Relaxed structures: Na2La2Ti3O10

In Na2La2Ti3O10 at 2 GPa, every Ti atom was replaced by Zr or Hf. Each began in the structure of Na2La2Ti3O10, and the atoms and the lattice relaxed at 2 GPa within its symmetry.

Na2La2Zr3O10 (I4/mmm), at 2 GPa, relaxed in PBEsol (VASP):
{"group": "I4/mmm", "cell": {"a": 4.011, "c": 29.975}, "sites": [["La", "4e", 0, 0, 0.4252], ["Na", "4e", 0, 0, 0.2825], ["O", "4c", 0, 0.5, 0], ["O", "4e", 0, 0, 0.0683], ["O", "4e", 0, 0, 0.209], ["O", "8g", 0, 0.5, 0.1271], ["Zr", "2a", 0, 0, 0], ["Zr", "4e", 0, 0, 0.145]]}

Na2La2Hf3O10 (I4/mmm), at 2 GPa, relaxed in PBEsol (VASP):
{"group": "I4/mmm", "cell": {"a": 3.982, "c": 29.813}, "sites": [["Hf", "2a", 0, 0, 0], ["Hf", "4e", 0, 0, 0.1447], ["La", "4e", 0, 0, 0.4253], ["Na", "4e", 0, 0, 0.2824], ["O", "4c", 0, 0.5, 0], ["O", "4e", 0, 0, 0.0681], ["O", "4e", 0, 0, 0.2085], ["O", "8g", 0, 0.5, 0.1276]]}
